Relaxed structures: V2WB6

In V2WB6, one V atom in 6 was replaced by Ti or Mo. All runs used one cell of 27 atoms, in which the atoms and the lattice relaxed.

Ti substituting for V in V2WB6 (P6/mmm), 1 in 6, relaxed in r2SCAN (VASP):
{"group": "R32", "cell": {"a": 9.071, "c": 9.317}, "sites": [["B", "18f", 0.1088, 0.8877, 0.5001], ["B", "18f", 0.1088, 0.8875, 0.8325], ["B", "18f", 0.109, 0.8874, 0.168], ["Ti", "3a", 0, 0, 0], ["V", "6c", 0, 0, 0.3363], ["V", "9d", 0, 0.6671, 0], ["W", "9d", 0, 0.3328, 0]]}

Ti substituting for V in V2WB6 (P6/mmm), 1 in 6, relaxed in PBEsol (VASP):
{"group": "R32", "cell": {"a": 9.055, "c": 9.25}, "sites": [["B", "18f", 0.1088, 0.8877, 0.5001], ["B", "18f", 0.1088, 0.8875, 0.8325], ["B", "18f", 0.109, 0.8874, 0.168], ["Ti", "3a", 0, 0, 0], ["V", "6c", 0, 0, 0.3356], ["V", "9d", 0, 0.6674, 0], ["W", "9d", 0, 0.3326, 0]]}

Mo substituting for V in V2WB6 (P6/mmm), 1 in 6, relaxed in r2SCAN (VASP):
{"group": "R32", "cell": {"a": 9.078, "c": 9.35}, "sites": [["B", "18f", 0.1087, 0.8881, 0.4995], ["B", "18f", 0.109, 0.8866, 0.8298], ["B", "18f", 0.1096, 0.8868, 0.1701], ["Mo", "3a", 0, 0, 0], ["V", "6c", 0, 0, 0.3335], ["V", "9d", 0, 0.667, 0], ["W", "9d", 0, 0.3331, 0]]}

Mo substituting for V in V2WB6 (P6/mmm), 1 in 6, relaxed in PBEsol (VASP):
{"group": "R32", "cell": {"a": 9.06, "c": 9.287}, "sites": [["B", "18f", 0.1087, 0.888, 0.4995], ["B", "18f", 0.109, 0.8867, 0.8298], ["B", "18f", 0.1096, 0.8869, 0.1701], ["Mo", "3a", 0, 0, 0], ["V", "6c", 0, 0, 0.3338], ["V", "9d", 0, 0.667, 0], ["W", "9d", 0, 0.333, 0]]}
